Relaxed structures: Cd2SSe

Biaxial strain was applied to Cd2SSe in the (001) plane. Positive strain is tensile. The atoms and the rest of the lattice relaxed, so that the only stress is the imposed one.

Cd2SSe (P-4m2), -3% biaxial strain in the (001) plane, relaxed in PBEsol (VASP):
{"group": "P-4m2", "cell": {"a": 4.088, "c": 6.215}, "sites": [["Cd", "2g", 0, 0.5, 0.2385], ["S", "1b", 0.5, 0.5, 0], ["Se", "1d", 0, 0, 0.5]]}

Cd2SSe (P-4m2), -1.5% biaxial strain in the (001) plane, relaxed in PBEsol (VASP):
{"group": "P-4m2", "cell": {"a": 4.152, "c": 6.089}, "sites": [["Cd", "2g", 0, 0.5, 0.2381], ["S", "1b", 0.5, 0.5, 0], ["Se", "1d", 0, 0, 0.5]]}

Cd2SSe (P-4m2), +1.5% biaxial strain in the (001) plane, relaxed in PBEsol (VASP):
{"group": "P-4m2", "cell": {"a": 4.278, "c": 5.827}, "sites": [["Cd", "2g", 0, 0.5, 0.2374], ["S", "1b", 0.5, 0.5, 0], ["Se", "1d", 0, 0, 0.5]]}

Cd2SSe (P-4m2), +3% biaxial strain in the (001) plane, relaxed in PBEsol (VASP):
{"group": "P-4m2", "cell": {"a": 4.341, "c": 5.687}, "sites": [["Cd", "2g", 0, 0.5, 0.2368], ["S", "1b", 0.5, 0.5, 0], ["Se", "1d", 0, 0, 0.5]]}

Cd2SSe (P-4m2), +3% biaxial strain in the (001) plane, other dimensions held, relaxed in PBEsol (VASP):
{"group": "P-4m2", "cell": {"a": 4.341, "c": 5.96}, "sites": [["Cd", "2g", 0, 0.5, 0.2379], ["S", "1b", 0.5, 0.5, 0], ["Se", "1d", 0, 0, 0.5]]}
